Relaxed structures: CrFeHgZn

In CrFeHgZn at 8 GPa, every Fe atom was replaced by Co, Ni, Cu or Os. Each began in the structure of CrFeHgZn, and the atoms and the lattice relaxed at 8 GPa within its symmetry.

CrCoHgZn (P4mm), at 8 GPa, spin-polarized, relaxed in PBEsol (VASP):
{"group": "P4mm", "cell": {"a": 3.065, "c": 5.804}, "sites": [["Co", "1a", 0, 0, 0.5358], ["Cr", "1a", 0, 0, 0.971], ["Hg", "1b", 0.5, 0.5, 0.2605], ["Zn", "1b", 0.5, 0.5, 0.7327]]}

CrNiHgZn (P4mm), at 8 GPa, spin-polarized, relaxed in PBEsol (VASP):
{"group": "P4mm", "cell": {"a": 3.05, "c": 5.889}, "sites": [["Cr", "1a", 0, 0, 0.9734], ["Hg", "1b", 0.5, 0.5, 0.2634], ["Ni", "1a", 0, 0, 0.5327], ["Zn", "1b", 0.5, 0.5, 0.7305]]}

CrCuHgZn (P4mm), at 8 GPa, spin-polarized, relaxed in PBEsol (VASP):
{"group": "P4mm", "cell": {"a": 2.961, "c": 6.396}, "sites": [["Cr", "1a", 0, 0, 0.9729], ["Cu", "1a", 0, 0, 0.5309], ["Hg", "1b", 0.5, 0.5, 0.2604], ["Zn", "1b", 0.5, 0.5, 0.7358]]}

CrOsHgZn (P4mm), at 8 GPa, spin-polarized, relaxed in PBEsol (VASP):
{"group": "P4mm", "cell": {"a": 3.189, "c": 5.734}, "sites": [["Cr", "1a", 0, 0, 0.9719], ["Hg", "1b", 0.5, 0.5, 0.2426], ["Os", "1a", 0, 0, 0.5378], ["Zn", "1b", 0.5, 0.5, 0.7478]]}
